ScHf2Nb (Pmm2)

The starting structure is that of HfZr (P-6m2), with Zr replaced by equal parts of Sc and Nb in one ordered arrangement.

How was it computed?
The geometry is from PBEsol (GPAW, 450 eV cutoff) under symmetry constraints. Values from the machine-learned potential SevenNet-0 and PBE (VASP) follow a separate relaxation.

Computing times, on virtual CPUs of a shared server
Method | k-points | One run
PBEsol (GPAW) | 12×8×7 | 4.2 min on 6 CPUs
PBE (VASP) | 12×8×7 | not given
MS2 (VASP) | 12×8×7 | not given
SevenNet-0 | n/a | under 1 s on 1 CPU
One run is the wall time to compute the 4-atom cell from scratch, at fixed geometry with those k-points, plus any analysis of its bands, orbitals and charges, which differs between methods.

The density of states is a broadened average over interpolated bands, and can be 20% or more from the value at the Fermi level itself. The Fermi velocity is from interpolated bands, which at times puts it 10 to 20% too low.

Where are the atoms?
The crystal is orthorhombic (Pmm2). Its primitive cell in fractional coordinates:
a, b, c = 3.079, 4.928, 5.48 Å; α, β, γ = 90°, 90°, 90°
Sc 0.5 0 0.4921
Nb 0 0 0.9899
Hf 0.5 0.5 0.1661
Hf 0 0.5 0.6853

What is known of its stability?
At 0 K, SevenNet-0 finds a vibration that is very soft or unstable. In PBEsol it is unstable against its elements.

What does the calculation predict?
Property | PBEsol | SevenNet-0 | PBE
Formation energy (eV/atom) | 0.098 | 0.091 | 0.092
Volume per atom (Å³) | 20.79 | 21.64 | 21.57
Bulk modulus (GPa) | n/a | 95 | n/a
Density of states at E_F (states/eV per atom) | 0.93 | n/a | 0.94
Mean Fermi velocity (10⁵ m/s) | 2.9 | n/a | 2.9

It has no band gap in PBEsol, and the states at the Fermi level are mainly Hf d and Nb d.